Relaxed structures: Ta2NbWS8

In Ta2NbWS8, one W atom in 4 was replaced by Fe or In. All runs used one cell of 48 atoms, in which the atoms and the lattice relaxed.

Ta2NbWS8 (P-6m2), relaxed in r2SCAN+rVV10:
{"group": "P-6m2", "cell": {"a": 3.288, "c": 24.694}, "sites": [["Nb", "1b", 0, 0, 0.5], ["S", "2g", 0, 0, 0.1862], ["S", "2g", 0, 0, 0.3129], ["S", "2i", "2/3", "1/3", 0.0616], ["S", "2i", "2/3", "1/3", 0.4364], ["Ta", "2i", "2/3", "1/3", 0.2497], ["W", "1a", 0, 0, 0]]}

Fe substituting for W in Ta2NbWS8 (P-6m2), 1 in 4, spin-polarized, relaxed in r2SCAN+rVV10:
{"group": "P-6m2", "cell": {"a": 6.593, "c": 24.642}, "sites": [["Fe", "1a", 0, 0, 0], ["Nb", "1b", 0, 0, 0.5], ["Nb", "3k", 0.5002, 0.0004, 0.5], ["S", "2g", 0, 0, 0.1854], ["S", "2g", 0, 0, 0.3124], ["S", "2h", "1/3", "2/3", 0.0613], ["S", "2h", "1/3", "2/3", 0.4362], ["S", "6n", 0, 0.5, 0.1854], ["S", "6n", 0.3322, 0.1661, 0.0605], ["S", "6n", 0.3333, 0.1666, 0.4362], ["S", "6n", 0.5, 0, 0.3124], ["Ta", "2h", "1/3", "2/3", 0.2491], ["Ta", "6n", 0.3333, 0.1667, 0.249], ["W", "3j", 0.5011, 0.0022, 0]]}

Fe substituting for W in Ta2NbWS8 (P-6m2), 1 in 4, spin-polarized, relaxed in rVV10:
{"group": "P-6m2", "cell": {"a": 6.662, "c": 24.572}, "sites": [["Fe", "1a", 0, 0, 0], ["Nb", "1b", 0, 0, 0.5], ["Nb", "3k", 0, 0.5, 0.5], ["S", "2g", 0, 0, 0.1838], ["S", "2g", 0, 0, 0.3131], ["S", "2h", "1/3", "2/3", 0.0628], ["S", "2h", "1/3", "2/3", 0.4354], ["S", "6n", 0.3259, 0.1629, 0.0607], ["S", "6n", 0.3333, 0.1667, 0.4354], ["S", "6n", 0.5, 0.0001, 0.3128], ["S", "6n", 0.5003, 0.0007, 0.1839], ["Ta", "2h", "1/3", "2/3", 0.2484], ["Ta", "6n", 0.3322, 0.1661, 0.2485], ["W", "3j", 0.5001, 0.0002, 0]]}

In substituting for W in Ta2NbWS8 (P-6m2), 1 in 4, relaxed in r2SCAN+rVV10:
{"group": "P-6m2", "cell": {"a": 6.657, "c": 24.622}, "sites": [["In", "1a", 0, 0, 0], ["Nb", "1b", 0, 0, 0.5], ["Nb", "3k", 0.0102, 0.5051, 0.5], ["S", "2g", 0, 0, 0.188], ["S", "2g", 0, 0, 0.3106], ["S", "2h", "1/3", "2/3", 0.0602], ["S", "2h", "1/3", "2/3", 0.435], ["S", "6n", 0.0026, 0.5013, 0.313], ["S", "6n", 0.0032, 0.5016, 0.1859], ["S", "6n", 0.3354, 0.1677, 0.4374], ["S", "6n", 0.3541, 0.1771, 0.0636], ["Ta", "2h", "1/3", "2/3", 0.2497], ["Ta", "6n", 0.3443, 0.1721, 0.2494], ["W", "3j", 0.5048, 0.0096, 0]]}

In substituting for W in Ta2NbWS8 (P-6m2), 1 in 4, relaxed in rVV10:
{"group": "P-6m2", "cell": {"a": 6.735, "c": 24.6}, "sites": [["In", "1a", 0, 0, 0], ["Nb", "1b", 0, 0, 0.5], ["Nb", "3k", 0.0021, 0.5011, 0.5], ["S", "2g", 0, 0, 0.1867], ["S", "2g", 0, 0, 0.312], ["S", "2h", "1/3", "2/3", 0.0612], ["S", "2h", "1/3", "2/3", 0.4356], ["S", "6n", 0.0018, 0.5009, 0.314], ["S", "6n", 0.0026, 0.5013, 0.1852], ["S", "6n", 0.3337, 0.1669, 0.436], ["S", "6n", 0.3549, 0.1774, 0.0647], ["Ta", "2h", "1/3", "2/3", 0.2499], ["Ta", "6n", 0.3414, 0.1707, 0.2495], ["W", "3j", 0.5046, 0.0092, 0]]}
